Orthorhombic MgY2Ag from first principles

This crystal was modelled from MgY2Ag (P4/mmm) by relaxing it anew from a structure of space group Amm2.

The geometry is from r2SCAN (VASP, 450 eV cutoff) under symmetry constraints. Single-point runs followed with the hybrid HSE06 (VASP). Values from PBEsol (GPAW) and the machine-learned potential PET-OMat-S follow a separate relaxation.

Computing times, on virtual CPUs of a shared AMD EPYC server
Method | k-points | One run
r2SCAN (VASP) | 8×11×11 | not given
r2SCAN (GPAW) | 8×11×11 | 10 min on 8 CPUs
PBEsol (GPAW) | 8×11×11 | 3.4 min on 8 CPUs
rSCAN (VASP) | 8×11×11 | not given
OFR2 (VASP) | 8×11×11 | not given
HSE06 (VASP) | 6×10×10 | not given
PET-OMat-S | n/a | 1.6 s on 1 CPU
One run is the wall time to compute the 4-atom cell from scratch, at fixed geometry with those k-points, plus any analysis of its bands, orbitals and charges, which differs between methods. HSE06 (VASP) takes its exact exchange from every second k-point along each axis.

The Fermi velocity is from interpolated bands, which at times puts it 10 to 20% too low. HSE06 tends to make a metal's bands too wide and its moments too large, so a GGA is often nearer to measurement. The density of states is a broadened average over interpolated bands, and can be 20% or more from the value at the Fermi level itself.

The crystal is orthorhombic (Amm2). Its primitive cell in POSCAR format:
MgY2Ag
1.0
4.8062 0 0
0 1.8404 5.9427
0 -1.8404 5.9427
Mg Y Ag
1 2 1
Direct
0 0.2718 0.2718
0 0.9967 0.9967
0.5 0.6809 0.6809
0.5 0.4097 0.4097

At 0 K, PET-OMat-S finds a vibration that is very soft or unstable. In r2SCAN another structure, of space group P4/mmm, lies 94 meV/atom lower.

Property | Method and value
Formation energy (eV/atom) | r2SCAN gives −0.133, PBEsol gives −0.132, PET-OMat-S gives −0.144
Volume per atom (Å³) | r2SCAN gives 26.28, PBEsol gives 24.87, PET-OMat-S gives 26.14
Bulk modulus (GPa) | PET-OMat-S gives 46
Density of states at E_F (states/eV per atom) | r2SCAN gives 1.24, HSE06 gives 1.03, PBEsol gives 1.20
Mean Fermi velocity (10⁵ m/s) | r2SCAN gives 2.5, HSE06 gives 3.5, PBEsol gives 2.4

It has no band gap in r2SCAN. It has none in HSE06 either.